Relaxed structures: Au3Cu

A uniaxial stress strained Au3Cu along [111]. Positive strain is tensile. The atoms and the rest of the lattice relaxed, so that the only stress is the imposed one.

Au3Cu (Pm-3m), relaxed in WC (Quantum ESPRESSO):
{"group": "Pm-3m", "cell": {"a": 3.982}, "sites": [["Au", "3c", 0, 0.5, 0.5], ["Cu", "1a", 0, 0, 0]]}

Au3Cu (Pm-3m), relaxed in r2SCAN+D3(BJ) (GPAW):
{"group": "Pm-3m", "cell": {"a": 4.008}, "sites": [["Au", "3c", 0, 0.5, 0.5], ["Cu", "1a", 0, 0, 0]]}

Au3Cu (Pm-3m), -1.5% uniaxial strain along [111], relaxed in r2SCAN (our DFT code):
{"group": "R-3m", "cell": {"a": 5.708, "c": 6.843}, "sites": [["Au", "9e", 0, 0.5, 0], ["Cu", "3a", 0, 0, 0]]}

Au3Cu (Pm-3m), -1.5% uniaxial strain along [111], relaxed in PBEsol (our DFT code):
{"group": "R-3m", "cell": {"a": 5.657, "c": 6.78}, "sites": [["Au", "9e", 0, 0.5, 0], ["Cu", "3a", 0, 0, 0]]}

Au3Cu (Pm-3m), -1.5% uniaxial strain along [111], relaxed in WC (Quantum ESPRESSO):
{"group": "R-3m", "cell": {"a": 5.666, "c": 6.794}, "sites": [["Au", "9e", 0, 0.5, 0], ["Cu", "3a", 0, 0, 0]]}

Au3Cu (Pm-3m), -1.5% uniaxial strain along [111], relaxed in r2SCAN+D3(BJ) (GPAW):
{"group": "R-3m", "cell": {"a": 5.702, "c": 6.838}, "sites": [["Au", "9e", 0, 0.5, 0], ["Cu", "3a", 0, 0, 0]]}

Au3Cu (Pm-3m), -1.5% uniaxial strain along [111], relaxed in HSE06 (our DFT code):
{"group": "R-3m", "cell": {"a": 5.726, "c": 6.866}, "sites": [["Au", "9e", 0, 0.5, 0], ["Cu", "3a", 0, 0, 0]]}

Au3Cu (Pm-3m), -3% uniaxial strain along [111], relaxed in r2SCAN (our DFT code):
{"group": "R-3m", "cell": {"a": 5.744, "c": 6.739}, "sites": [["Au", "9e", 0, 0.5, 0], ["Cu", "3a", 0, 0, 0]]}

Au3Cu (Pm-3m), -3% uniaxial strain along [111], relaxed in PBEsol (our DFT code):
{"group": "R-3m", "cell": {"a": 5.691, "c": 6.677}, "sites": [["Au", "9e", 0, 0.5, 0], ["Cu", "3a", 0, 0, 0]]}

Au3Cu (Pm-3m), -3% uniaxial strain along [111], relaxed in WC (Quantum ESPRESSO):
{"group": "R-3m", "cell": {"a": 5.703, "c": 6.69}, "sites": [["Au", "9e", 0, 0.5, 0], ["Cu", "3a", 0, 0, 0]]}

Au3Cu (Pm-3m), -3% uniaxial strain along [111], relaxed in r2SCAN+D3(BJ) (GPAW):
{"group": "R-3m", "cell": {"a": 5.738, "c": 6.734}, "sites": [["Au", "9e", 0, 0.5, 0], ["Cu", "3a", 0, 0, 0]]}

Au3Cu (Pm-3m), -3% uniaxial strain along [111], relaxed in HSE06 (our DFT code):
{"group": "R-3m", "cell": {"a": 5.76, "c": 6.761}, "sites": [["Au", "9e", 0, 0.5, 0], ["Cu", "3a", 0, 0, 0]]}

Au3Cu (Pm-3m), -4.5% uniaxial strain along [111], relaxed in r2SCAN (our DFT code):
{"group": "R-3m", "cell": {"a": 5.782, "c": 6.634}, "sites": [["Au", "9e", 0, 0.5, 0], ["Cu", "3a", 0, 0, 0]]}

Au3Cu (Pm-3m), -4.5% uniaxial strain along [111], relaxed in PBEsol (our DFT code):
{"group": "R-3m", "cell": {"a": 5.729, "c": 6.574}, "sites": [["Au", "9e", 0, 0.5, 0], ["Cu", "3a", 0, 0, 0]]}

Au3Cu (Pm-3m), -4.5% uniaxial strain along [111], relaxed in WC (Quantum ESPRESSO):
{"group": "R-3m", "cell": {"a": 5.742, "c": 6.587}, "sites": [["Au", "9e", 0, 0.5, 0], ["Cu", "3a", 0, 0, 0]]}

Au3Cu (Pm-3m), -4.5% uniaxial strain along [111], relaxed in r2SCAN+D3(BJ) (GPAW):
{"group": "R-3m", "cell": {"a": 5.778, "c": 6.629}, "sites": [["Au", "9e", 0, 0.5, 0], ["Cu", "3a", 0, 0, 0]]}

Au3Cu (Pm-3m), -4.5% uniaxial strain along [111], relaxed in HSE06 (our DFT code):
{"group": "R-3m", "cell": {"a": 5.796, "c": 6.657}, "sites": [["Au", "9e", 0, 0.5, 0], ["Cu", "3a", 0, 0, 0]]}

Au3Cu (Pm-3m), -4.5% uniaxial strain along [111], other dimensions held, relaxed in r2SCAN (our DFT code):
{"group": "R-3m", "cell": {"a": 5.672, "c": 6.634}, "sites": [["Au", "9e", 0, 0.5, 0], ["Cu", "3a", 0, 0, 0]]}

Au3Cu (Pm-3m), -4.5% uniaxial strain along [111], other dimensions held, relaxed in PBEsol (our DFT code):
{"group": "R-3m", "cell": {"a": 5.62, "c": 6.574}, "sites": [["Au", "9e", 0, 0.5, 0], ["Cu", "3a", 0, 0, 0]]}

Au3Cu (Pm-3m), -4.5% uniaxial strain along [111], other dimensions held, relaxed in WC (Quantum ESPRESSO):
{"group": "R-3m", "cell": {"a": 5.632, "c": 6.587}, "sites": [["Au", "9e", 0, 0.5, 0], ["Cu", "3a", 0, 0, 0]]}

Au3Cu (Pm-3m), -4.5% uniaxial strain along [111], other dimensions held, relaxed in r2SCAN+D3(BJ) (GPAW):
{"group": "R-3m", "cell": {"a": 5.668, "c": 6.629}, "sites": [["Au", "9e", 0, 0.5, 0], ["Cu", "3a", 0, 0, 0]]}

Au3Cu (Pm-3m), -4.5% uniaxial strain along [111], other dimensions held, relaxed in HSE06 (our DFT code):
{"group": "R-3m", "cell": {"a": 5.691, "c": 6.657}, "sites": [["Au", "9e", 0, 0.5, 0], ["Cu", "3a", 0, 0, 0]]}
